Relaxed structures: Y2Cu3Si

One point defect at a time was put into Y2Cu3Si: Si vacancy; Cu vacancy (site 1 of 2); Y vacancy (next to 8 Cu and 4 Si). The perfect cell has 36 atoms. Its lattice was held, and the atoms relaxed.

Y2Cu3Si (Fmmm), relaxed in r2SCAN:
{"group": "Fmmm", "cell": {"a": 7.292, "b": 8.384, "c": 14.449}, "sites": [["Cu", "8i", 0, 0, 0.17], ["Cu", "16m", 0, 0.2443, 0.4155], ["Si", "8i", 0, 0, 0.3352], ["Y", "8f", 0.25, 0.25, 0.25], ["Y", "8g", 0.2391, 0, 0]]}

Y2Cu3Si (Fmmm), relaxed in PBEsol:
{"group": "Fmmm", "cell": {"a": 7.123, "b": 8.334, "c": 14.426}, "sites": [["Cu", "8i", 0, 0, 0.1698], ["Cu", "16m", 0, 0.2444, 0.4156], ["Si", "8i", 0, 0, 0.3348], ["Y", "8f", 0.25, 0.25, 0.25], ["Y", "8g", 0.2403, 0, 0]]}

A neutral Si vacancy in Y2Cu3Si (Fmmm), 36-atom cell, relaxed in r2SCAN:
{"group": "Fmm2", "cell": {"a": 8.384, "b": 21.876, "c": 14.449}, "sites": [["Cu", "4a", 0, 0, 0.5013], ["Cu", "4a", 0, 0, 0.8372], ["Cu", "8c", 0, 0.1645, 0.9968], ["Cu", "8c", 0, 0.1677, 0.3367], ["Cu", "8d", 0.2423, 0, 0.081], ["Cu", "8d", 0.2498, 0, 0.249], ["Cu", "16e", 0.2447, 0.1659, 0.5823], ["Cu", "16e", 0.2455, 0.1653, 0.7515], ["Si", "4a", 0, 0, 0.001], ["Si", "8c", 0, 0.1657, 0.5014], ["Si", "8c", 0, 0.1679, 0.8318], ["Y", "8b", 0.25, 0.25, 0.4179], ["Y", "8c", 0, 0.0803, 0.6666], ["Y", "8c", 0, 0.0856, 0.1679], ["Y", "8c", 0, 0.2463, 0.1666], ["Y", "16e", 0.25, 0.0826, 0.4155]]}

A neutral Si vacancy in Y2Cu3Si (Fmmm), 36-atom cell, relaxed in PBEsol:
{"group": "Fmm2", "cell": {"a": 8.334, "b": 21.37, "c": 14.426}, "sites": [["Cu", "4a", 0, 0, 0.5007], ["Cu", "4a", 0, 0, 0.8368], ["Cu", "8c", 0, 0.1619, 0.9969], ["Cu", "8c", 0, 0.1712, 0.3367], ["Cu", "8d", 0.2422, 0, 0.0805], ["Cu", "8d", 0.2489, 0, 0.2487], ["Cu", "16e", 0.2452, 0.1643, 0.5826], ["Cu", "16e", 0.2452, 0.167, 0.7517], ["Si", "4a", 0, 0, 0.0003], ["Si", "8c", 0, 0.1649, 0.5014], ["Si", "8c", 0, 0.1696, 0.8322], ["Y", "8b", 0.25, 0.25, 0.4213], ["Y", "8c", 0, 0.0807, 0.667], ["Y", "8c", 0, 0.0853, 0.1695], ["Y", "8c", 0, 0.2466, 0.1646], ["Y", "16e", 0.2478, 0.0827, 0.4139]]}

A neutral Cu vacancy (site 1 of 2) in Y2Cu3Si (Fmmm), 36-atom cell, relaxed in r2SCAN:
{"group": "Fmm2", "cell": {"a": 8.384, "b": 21.876, "c": 14.449}, "sites": [["Cu", "4a", 0, 0, 0.8361], ["Cu", "8c", 0, 0.1649, 0.9962], ["Cu", "8c", 0, 0.1664, 0.3367], ["Cu", "8d", 0.2374, 0, 0.0844], ["Cu", "8d", 0.2478, 0, 0.2509], ["Cu", "16e", 0.2438, 0.1666, 0.7516], ["Cu", "16e", 0.2443, 0.1656, 0.5823], ["Si", "4a", 0, 0, 0.3268], ["Si", "4a", 0, 0, 0.9992], ["Si", "8c", 0, 0.1657, 0.8321], ["Si", "8c", 0, 0.167, 0.5021], ["Y", "8b", 0.25, 0.25, 0.4176], ["Y", "8c", 0, 0.0798, 0.6672], ["Y", "8c", 0, 0.0873, 0.1656], ["Y", "8c", 0, 0.2463, 0.1664], ["Y", "16e", 0.2447, 0.0826, 0.4168]]}

A neutral Cu vacancy (site 1 of 2) in Y2Cu3Si (Fmmm), 36-atom cell, relaxed in PBEsol:
{"group": "Fmm2", "cell": {"a": 8.334, "b": 21.37, "c": 14.426}, "sites": [["Cu", "4a", 0, 0, 0.8359], ["Cu", "8c", 0, 0.1651, 0.9965], ["Cu", "8c", 0, 0.1659, 0.3366], ["Cu", "8d", 0.2399, 0, 0.0838], ["Cu", "8d", 0.2474, 0, 0.2508], ["Cu", "16e", 0.2439, 0.1661, 0.7515], ["Cu", "16e", 0.2444, 0.1659, 0.5823], ["Si", "4a", 0, 0, 0.3283], ["Si", "4a", 0, 0, 0.9989], ["Si", "8c", 0, 0.1654, 0.8324], ["Si", "8c", 0, 0.1681, 0.5019], ["Y", "8b", 0.25, 0.25, 0.4167], ["Y", "8c", 0, 0.0802, 0.6669], ["Y", "8c", 0, 0.0866, 0.1656], ["Y", "8c", 0, 0.2465, 0.167], ["Y", "16e", 0.2447, 0.0826, 0.4172]]}

A neutral Y vacancy (next to 8 Cu and 4 Si) in Y2Cu3Si (Fmmm), 36-atom cell, relaxed in r2SCAN:
{"group": "F222", "cell": {"a": 8.384, "b": 14.449, "c": 21.876}, "sites": [["Cu", "8f", 0, 0.1701, 0.5], ["Cu", "16k", 0.003, 0.1715, 0.1712], ["Cu", "16k", 0.243, 0.0858, 0.3307], ["Cu", "16k", 0.2439, 0.0848, 0.9993], ["Cu", "16k", 0.2463, 0.0841, 0.668], ["Si", "8f", 0, 0.1652, 0], ["Si", "16k", 0.0012, 0.1647, 0.6675], ["Y", "4d", 0.25, 0.25, 0.75], ["Y", "8g", 0, 0, 0.0879], ["Y", "8g", 0, 0, 0.2472], ["Y", "8g", 0, 0, 0.42], ["Y", "8h", 0.25, 0.25, 0.0858], ["Y", "8h", 0.25, 0.25, 0.5837]]}

A neutral Y vacancy (next to 8 Cu and 4 Si) in Y2Cu3Si (Fmmm), 36-atom cell, relaxed in PBEsol:
{"group": "F222", "cell": {"a": 8.334, "b": 14.426, "c": 21.37}, "sites": [["Cu", "8f", 0, 0.17, 0], ["Cu", "16k", 0.0034, 0.1712, 0.6731], ["Cu", "16k", 0.2435, 0.0854, 0.8298], ["Cu", "16k", 0.2442, 0.0848, 0.4992], ["Cu", "16k", 0.2462, 0.0844, 0.1679], ["Si", "8f", 0, 0.1657, 0.5], ["Si", "16k", 0.0002, 0.1654, 0.8307], ["Y", "4c", 0.25, 0.25, 0.25], ["Y", "8g", 0, 0, 0.0807], ["Y", "8g", 0, 0, 0.2525], ["Y", "8g", 0, 0, 0.4124], ["Y", "8h", 0.25, 0.25, 0.0841], ["Y", "8h", 0.25, 0.25, 0.5868]]}
